Relaxed structures: Pb7SSe4Te2

In Pb7SSe4Te2, one Pb atom in 14 (site 3 of 7) was replaced by Na, Al or In. All runs used one cell of 28 atoms, in which the atoms and the lattice relaxed.

Pb7SSe4Te2 (Fmm2), relaxed in r2SCAN (doubtful: the k-mesh, or the interpolation on it, may be too coarse):
{"group": "Fmm2", "cell": {"a": 6.206, "b": 6.305, "c": 44.135}, "sites": [["Pb", "4a", 0, 0, 0.1405], ["Pb", "4a", 0, 0, 0.2852], ["Pb", "4a", 0, 0, 0.4242], ["Pb", "4a", 0, 0, 0.5718], ["Pb", "4a", 0, 0, 0.7192], ["Pb", "4a", 0, 0, 0.8533], ["Pb", "4a", 0, 0, 0.9953], ["S", "4a", 0, 0, 0.7881], ["Se", "4a", 0, 0, 0.073], ["Se", "4a", 0, 0, 0.2185], ["Se", "4a", 0, 0, 0.3567], ["Se", "4a", 0, 0, 0.9274], ["Te", "4a", 0, 0, 0.4999], ["Te", "4a", 0, 0, 0.6468]]}

Pb7SSe4Te2 (Fmm2), relaxed in PBEsol (doubtful: the k-mesh, or the interpolation on it, may be too coarse):
{"group": "Fmm2", "cell": {"a": 6.125, "b": 6.231, "c": 43.34}, "sites": [["Pb", "4a", 0, 0, 0.1422], ["Pb", "4a", 0, 0, 0.2854], ["Pb", "4a", 0, 0, 0.4249], ["Pb", "4a", 0, 0, 0.572], ["Pb", "4a", 0, 0, 0.7195], ["Pb", "4a", 0, 0, 0.8547], ["Pb", "4a", 0, 0, 0.9979], ["S", "4a", 0, 0, 0.7873], ["Se", "4a", 0, 0, 0.0719], ["Se", "4a", 0, 0, 0.2164], ["Se", "4a", 0, 0, 0.3557], ["Se", "4a", 0, 0, 0.927], ["Te", "4a", 0, 0, 0.499], ["Te", "4a", 0, 0, 0.6459]]}

Na substituting for Pb (site 3 of 7) in Pb7SSe4Te2 (Fmm2), 1 in 14, relaxed in r2SCAN (doubtful: the k-mesh, or the interpolation on it, may be too coarse):
28
Lattice="-4.3918 4.3918 0 -4.3763 -4.3763 0 2.1882 2.1882 22.2116" pbc="T T T"
Te -2.188 -2.188 0.042
Te -2.196 2.196 0.04
Pb 0 0 0.42
Se 0 0 3.309
Pb -2.188 -2.188 3.427
Se -4.384 0.008 3.364
Pb -2.196 2.196 3.43
Se -2.188 -2.188 6.409
Pb -4.384 0.008 6.389
Se -2.196 2.196 6.393
Pb 0 0 6.624
S -4.384 0.008 9.518
S 0 0 9.461
Pb -2.188 -2.188 9.577
Pb -2.196 2.196 9.571
Pb -4.384 0.008 12.412
Se -2.188 -2.188 12.54
Se -2.196 2.196 12.495
Pb 0 0 12.555
Na -2.196 2.196 15.609
Te 0 0 15.732
Te -4.384 0.008 15.758
Pb -2.188 -2.188 15.967
Se -2.188 -2.188 18.896
Pb 0 0 18.878
Pb -4.384 0.008 18.952
Se -2.196 2.196 19.052
Pb -2.196 2.196 21.927

Na substituting for Pb (site 3 of 7) in Pb7SSe4Te2 (Fmm2), 1 in 14, relaxed in PBEsol (doubtful: the k-mesh, or the interpolation on it, may be too coarse):
28
Lattice="-4.3615 4.3615 0 -4.3082 -4.3082 0 2.1541 2.1541 21.7033" pbc="T T T"
Te -2.154 -2.154 0.046
Te -2.181 2.181 0.07
Pb 0 0 0.157
Se -4.335 0.027 3.184
Se 0 0 3.163
Pb -2.154 -2.154 3.276
Pb -2.181 2.181 3.295
Se -2.154 -2.154 6.279
Pb -4.335 0.027 6.269
Se -2.181 2.181 6.254
Pb 0 0 6.371
Pb -2.154 -2.154 9.334
S -4.335 0.027 9.253
S 0 0 9.251
Pb -2.181 2.181 9.338
Pb -4.335 0.027 12.172
Pb 0 0 12.239
Se -2.154 -2.154 12.338
Se -2.181 2.181 12.259
Te -4.335 0.027 15.397
Te 0 0 15.391
Na -2.181 2.181 15.394
Pb -2.154 -2.154 15.552
Pb 0 0 18.491
Se -2.154 -2.154 18.579
Pb -4.335 0.027 18.55
Se -2.181 2.181 18.652
Pb -2.181 2.181 21.59

Al substituting for Pb (site 3 of 7) in Pb7SSe4Te2 (Fmm2), 1 in 14, relaxed in r2SCAN (doubtful: the k-mesh, or the interpolation on it, may be too coarse):
28
Lattice="-4.4221 4.4221 0 -4.3501 -4.3501 0 2.175 2.175 22.1322" pbc="T T T"
Pb 0 0 0.23
Pb -4.386 0.036 0.317
Se -4.386 0.036 3.226
Se 0 0 3.219
Pb -2.175 -2.175 3.367
Pb -2.211 2.211 3.37
Se -2.175 -2.175 6.34
Se -2.211 2.211 6.322
Pb -4.386 0.036 6.542
Pb 0 0 6.518
S -4.386 0.036 9.38
S 0 0 9.389
Pb -2.175 -2.175 9.523
Pb -2.211 2.211 9.553
Se -2.175 -2.175 12.464
Pb -4.386 0.036 12.467
Pb 0 0 12.461
Se -2.211 2.211 12.464
Te -4.386 0.036 15.633
Te 0 0 15.664
Pb -2.175 -2.175 15.9
Al -2.211 2.211 16.074
Se -2.211 2.211 18.591
Se -2.175 -2.175 18.881
Pb -4.386 0.036 18.874
Pb 0 0 18.906
Te -4.386 0.036 22.067
Te 0 0 22.107

Al substituting for Pb (site 3 of 7) in Pb7SSe4Te2 (Fmm2), 1 in 14, relaxed in PBEsol (doubtful: the k-mesh, or the interpolation on it, may be too coarse):
28
Lattice="-4.3725 4.3725 0 -4.2896 -4.2896 0 2.1448 2.1448 21.5939" pbc="T T T"
Te -2.145 -2.145 0.011
Te -2.186 2.186 0.026
Pb 0 0 0.058
Pb -4.331 0.041 0.236
Pb -2.145 -2.145 3.246
Se -4.331 0.041 3.171
Se 0 0 3.163
Pb -2.186 2.186 3.251
Se -2.145 -2.145 6.23
Pb -4.331 0.041 6.338
Pb 0 0 6.275
Se -2.186 2.186 6.325
S -4.331 0.041 9.21
S 0 0 9.204
Pb -2.145 -2.145 9.269
Pb -2.186 2.186 9.31
Pb 0 0 12.139
Pb -4.331 0.041 12.165
Se -2.145 -2.145 12.26
Se -2.186 2.186 12.581
Te -4.331 0.041 15.281
Te 0 0 15.288
Pb -2.145 -2.145 15.426
Al -2.186 2.186 15.372
Se -2.186 2.186 17.976
Pb -4.331 0.041 18.4
Pb 0 0 18.422
Se -2.145 -2.145 18.492

In substituting for Pb (site 3 of 7) in Pb7SSe4Te2 (Fmm2), 1 in 14, spin-polarized, relaxed in r2SCAN (doubtful: the k-mesh, or the interpolation on it, may be too coarse):
28
Lattice="-4.4382 4.4382 0 -4.3649 -4.3649 0 2.1824 2.1824 22.1115" pbc="T T T"
Te -2.182 -2.182 0
Pb -4.402 0.037 0.231
Pb 0 0 0.229
Se -4.402 0.037 3.2
Se 0 0 3.217
Pb -2.182 -2.182 3.355
Pb -2.219 2.219 3.352
Se -2.182 -2.182 6.332
Se -2.219 2.219 6.316
Pb -4.402 0.037 6.496
Pb 0 0 6.493
S -4.402 0.037 9.359
S 0 0 9.374
Pb -2.182 -2.182 9.5
Pb -2.219 2.219 9.513
Se -2.182 -2.182 12.445
Pb -4.402 0.037 12.417
Pb 0 0 12.42
Se -2.219 2.219 12.438
Te -4.402 0.037 15.604
Te 0 0 15.64
Pb -2.182 -2.182 15.915
In -2.219 2.219 15.984
Se -2.219 2.219 18.815
Se -2.182 -2.182 18.881
Pb -4.402 0.037 18.908
Pb 0 0 18.937
Te -4.402 0.037 22.08

In substituting for Pb (site 3 of 7) in Pb7SSe4Te2 (Fmm2), 1 in 14, spin-polarized, relaxed in PBEsol (doubtful: the k-mesh, or the interpolation on it, may be too coarse):
28
Lattice="-4.3886 4.3886 0 -4.3086 -4.3086 0 2.1543 2.1543 21.6661" pbc="T T T"
Te -2.154 -2.154 0.042
Te -2.194 2.194 0.016
Pb -4.349 0.04 0.089
Pb 0 0 0.112
Se -4.349 0.04 3.14
Se 0 0 3.166
Pb -2.154 -2.154 3.258
Pb -2.194 2.194 3.254
Se -2.154 -2.154 6.249
Se -2.194 2.194 6.243
Pb -4.349 0.04 6.299
Pb 0 0 6.3
S -4.349 0.04 9.207
S 0 0 9.22
Pb -2.154 -2.154 9.298
Pb -2.194 2.194 9.323
Pb -4.349 0.04 12.156
Pb 0 0 12.154
Se -2.154 -2.154 12.291
Se -2.194 2.194 12.31
Te -4.349 0.04 15.326
Te 0 0 15.356
Pb -2.154 -2.154 15.52
In -2.194 2.194 15.561
Pb -4.349 0.04 18.519
Se -2.194 2.194 18.478
Se -2.154 -2.154 18.557
Pb 0 0 18.551
